Gd4PtPb (F-43m)

The starting structure is that of Ho4PtCd (F-43m), with Ho replaced by Gd, and Cd replaced by Pb.

Method
VASP relaxed the atoms and the lattice in PBE+U, with PBE PAW potentials (Gd, Pt, Pb_d), a 520 eV cutoff, Gaussian smearing of 0.1 eV, U = 6 eV on Gd f and 3×3×3 k-points along the computed cell's own vectors. The spins are collinear and spin–orbit coupling is left out, so no moment has an orbital part. An atom's moment is the part within a sphere round it, so the atoms' moments needn't add up to the cell's.

Computing times, on virtual CPUs of a shared Intel Xeon server
Method | k-points | Work | Runs | Total CPU time
PBE+U (VASP) | 3×3×3 | 1 cell of 24 atoms, relaxed | 3 | 21 h
A total includes any relaxation, mostly from another method's geometry, and further runs for band edges, spin states, other properties or references, whose cells and meshes can differ.

The PBE+U formation energy is against the pure elements, each relaxed by the same method, and has no fitted corrections. In a test on known compounds, such values lay typically 0.05 eV per atom from measured enthalpies, and over 0.18 in one case of ten. It doesn't show whether the crystal is stable against other compounds.

Results
Net spin moment of the 24-atom cell: PBE+U gives 120.86 μB
Formation energy: PBE+U gives −0.605 eV/atom
Volume: PBE+U gives 28.96 Å³ per atom

In PBE+U the state given has parallel spins, and no gap or one of under 0.1 eV. Its spins started with sizes of 7 μB on Gd. The crystal was relaxed from a start with parallel spins. No other order was tried, so the true one is left open. The relaxation kept the symmetry of the atoms and their starting spins. Any distortions of under 0.02 Å were then averaged out.

Structure
The crystal is cubic, F-43m (No. 216), with a = 14.060 Å. These and the sites are of the conventional cell, and the computed one has 24 atoms.

Element | Site | Position | Spin moment in PBE+U (μB)
Gd | 16e | 0.1506, 0.1506, 0.3494 | 6.99
Gd | 24f | 0, 0, 0.1935 | 6.99
Gd | 24g | 0.0633, 1/4, 3/4 | 7.10
Pt | 16e | 0.1419, 0.1419, 0.1419 | −0.01
Pb | 16e | 0.0877, 0.0877, 0.5877 | 0.01